Computed properties of Sn2TeSe3 (C2/m)

Sn2TeSe3 was derived from Sn2SSe3 (C2/m; itself made from SnSe2 by substitution) by replacing S by Te.

The geometry is from PBE+D3(BJ) (VASP, 450 eV cutoff) under symmetry constraints. Single-point runs followed with r2SCAN+D3(BJ) (VASP).

Computing times, on virtual CPUs of a shared server
Method | k-points | One run
PBE+D3(BJ) (VASP) | 8×5×8 | 3.1 min on 8 CPUs
r2SCAN+D3(BJ) (VASP) | 8×5×8 | 5.1 min on 4 CPUs
One run is the wall time to compute the 12-atom cell from scratch, at fixed geometry with those k-points, plus any analysis of its bands, orbitals and charges, which differs between methods.

The density of states is a broadened average over interpolated bands, and can be 20% or more from the value at the Fermi level itself.

Method | Formation energy (eV/atom) | Volume per atom (Å³) | Density of states within 0.4 eV of E_F (states/eV per atom)
PBE+D3(BJ) | −0.291 | 26.93 | 0.26
r2SCAN+D3(BJ) | n/a | n/a | 0.18

It has no band gap in PBE+D3(BJ), and the states at the Fermi level are mainly Te p and Se p.

data_Sn2TeSe3
_symmetry_space_group_name_H-M 'C2/m'
_symmetry_Int_Tables_number 12
_cell_length_a 25.397
_cell_length_b 3.876
_cell_length_c 6.798
_cell_angle_alpha 90
_cell_angle_beta 105.04
_cell_angle_gamma 90
loop_
_atom_site_label
_atom_site_fract_x
_atom_site_fract_y
_atom_site_fract_z
Te1 0.1761 0 0.5172
Se1 0.0642 0 0.7308
Se2 0.6836 0 0.0047
Se3 0.565 0 0.2288
Sn1 0.2456 0 0.2381
Sn2 0 0.5 0.5
Sn3 0 0 0